Relaxed structures: Mg3PCl3

In Mg3PCl3, every Cl atom was replaced by Br or I. Each began in the structure of Mg3PCl3, and the atoms and the lattice relaxed within its symmetry.

Mg3PCl3 (Pm), relaxed in vdW-DF2 (VASP):
{"group": "Pm", "cell": {"a": 6.686, "b": 4.216, "c": 6.987, "beta": 91.09}, "sites": [["Cl", "1a", 0.8546, 0, 0.2965], ["Cl", "1b", 0.4061, 0.5, 0.4511], ["Cl", "1b", 0.8452, 0.5, 0.8221], ["Mg", "1a", 0.4945, 0, 0.271], ["Mg", "1a", 0.9892, 0, 0.9774], ["Mg", "1b", 0.4602, 0.5, 0.8098], ["P", "1a", 0.3517, 0, 0.9483]]}

Mg3PCl3 (Pm), relaxed in SCAN (VASP):
{"group": "Pm", "cell": {"a": 6.533, "b": 4.175, "c": 6.882, "beta": 91.13}, "sites": [["Cl", "1a", 0.8569, 0, 0.2967], ["Cl", "1b", 0.4067, 0.5, 0.4507], ["Cl", "1b", 0.8448, 0.5, 0.8253], ["Mg", "1a", 0.4939, 0, 0.2721], ["Mg", "1a", 0.9849, 0, 0.9766], ["Mg", "1b", 0.4614, 0.5, 0.8085], ["P", "1a", 0.353, 0, 0.9463]]}

Mg3PBr3 (Pm), relaxed in PBEsol (VASP):
{"group": "Pm", "cell": {"a": 6.731, "b": 4.256, "c": 7.195, "beta": 90.19}, "sites": [["Br", "1a", 0.8597, 0, 0.6947], ["Br", "1b", 0.3756, 0.5, 0.5439], ["Br", "1b", 0.8593, 0.5, 0.197], ["Mg", "1a", 0.4864, 0, 0.7356], ["Mg", "1a", 0.9996, 0, 0.0214], ["Mg", "1b", 0.4615, 0.5, 0.1814], ["P", "1a", 0.3595, 0, 0.0497]]}

Mg3PBr3 (Pm), relaxed in vdW-DF2 (VASP):
{"group": "Pm", "cell": {"a": 6.915, "b": 4.298, "c": 7.305, "beta": 90.39}, "sites": [["Br", "1a", 0.8569, 0, 0.6982], ["Br", "1b", 0.3707, 0.5, 0.5416], ["Br", "1b", 0.8592, 0.5, 0.2], ["Mg", "1a", 0.0071, 0, 0.0237], ["Mg", "1a", 0.4858, 0, 0.735], ["Mg", "1b", 0.4614, 0.5, 0.1788], ["P", "1a", 0.3604, 0, 0.0464]]}

Mg3PBr3 (Pm), relaxed in SCAN (VASP):
{"group": "Pm", "cell": {"a": 6.74, "b": 4.244, "c": 7.167, "beta": 91.11}, "sites": [["Br", "1a", 0.8536, 0, 0.6978], ["Br", "1b", 0.3694, 0.5, 0.541], ["Br", "1b", 0.8631, 0.5, 0.1975], ["Mg", "1a", 0.0047, 0, 0.0237], ["Mg", "1a", 0.4815, 0, 0.7336], ["Mg", "1b", 0.4656, 0.5, 0.1813], ["P", "1a", 0.3637, 0, 0.0489]]}

Mg3PI3 (Pm), relaxed in vdW-DF2 (VASP):
{"group": "Pm", "cell": {"a": 7.347, "b": 4.439, "c": 7.805, "beta": 90.21}, "sites": [["I", "1a", 0.8603, 0, 0.6982], ["I", "1b", 0.3542, 0.5, 0.5375], ["I", "1b", 0.8617, 0.5, 0.2108], ["Mg", "1a", 0.0274, 0, 0.0233], ["Mg", "1a", 0.4808, 0, 0.7486], ["Mg", "1b", 0.4544, 0.5, 0.1619], ["P", "1a", 0.3628, 0, 0.0434]]}

Mg3PI3 (Pm), relaxed in SCAN (VASP):
{"group": "Pm", "cell": {"a": 7.181, "b": 4.366, "c": 7.651, "beta": 90.06}, "sites": [["I", "1a", 0.8616, 0, 0.3035], ["I", "1b", 0.3594, 0.5, 0.4616], ["I", "1b", 0.8601, 0.5, 0.7918], ["Mg", "1a", 0.0236, 0, 0.9779], ["Mg", "1a", 0.4814, 0, 0.2508], ["Mg", "1b", 0.4545, 0.5, 0.8366], ["P", "1a", 0.361, 0, 0.9539]]}

Mg3PBr3 (Pm), held on the lattice of Mg3PCl3, relaxed in r2SCAN (our DFT code):
{"group": "Pm", "cell": {"a": 6.589, "b": 4.184, "c": 6.936, "beta": 90.87}, "sites": [["Br", "1a", 0.8677, 0, 0.318], ["Br", "1b", 0.3556, 0.5, 0.4531], ["Br", "1b", 0.8629, 0.5, 0.789], ["Mg", "1a", 0.4888, 0, 0.2734], ["Mg", "1a", 0.999, 0, 0.9776], ["Mg", "1b", 0.465, 0.5, 0.8156], ["P", "1a", 0.3625, 0, 0.9494]]}

Mg3PBr3 (Pm), held on the lattice of Mg3PCl3, relaxed in PBEsol (VASP):
{"group": "Pm", "cell": {"a": 6.542, "b": 4.19, "c": 6.926, "beta": 90.76}, "sites": [["Br", "1a", 0.8698, 0, 0.3223], ["Br", "1b", 0.3519, 0.5, 0.4521], ["Br", "1b", 0.8659, 0.5, 0.7864], ["Mg", "1a", 0.4888, 0, 0.2735], ["Mg", "1a", 0.9963, 0, 0.9795], ["Mg", "1b", 0.4658, 0.5, 0.8141], ["P", "1a", 0.3632, 0, 0.9482]]}

Mg3PBr3 (Pm), held on the lattice of Mg3PCl3, relaxed in vdW-DF2 (VASP):
{"group": "Pm", "cell": {"a": 6.685, "b": 4.216, "c": 6.988, "beta": 91.03}, "sites": [["Br", "1a", 0.8684, 0, 0.3195], ["Br", "1b", 0.3501, 0.5, 0.4529], ["Br", "1b", 0.862, 0.5, 0.7865], ["Mg", "1a", 0.0039, 0, 0.9775], ["Mg", "1a", 0.4898, 0, 0.2734], ["Mg", "1b", 0.4638, 0.5, 0.8163], ["P", "1a", 0.3635, 0, 0.9501]]}

Mg3PBr3 (Pm), held on the lattice of Mg3PCl3, relaxed in SCAN (VASP):
{"group": "Pm", "cell": {"a": 6.533, "b": 4.177, "c": 6.877, "beta": 91.1}, "sites": [["Br", "1a", 0.8682, 0, 0.3211], ["Br", "1b", 0.3512, 0.5, 0.4513], ["Br", "1b", 0.8644, 0.5, 0.7892], ["Mg", "1a", 0.488, 0, 0.2744], ["Mg", "1a", 0.9997, 0, 0.9789], ["Mg", "1b", 0.4654, 0.5, 0.8139], ["P", "1a", 0.3647, 0, 0.9474]]}
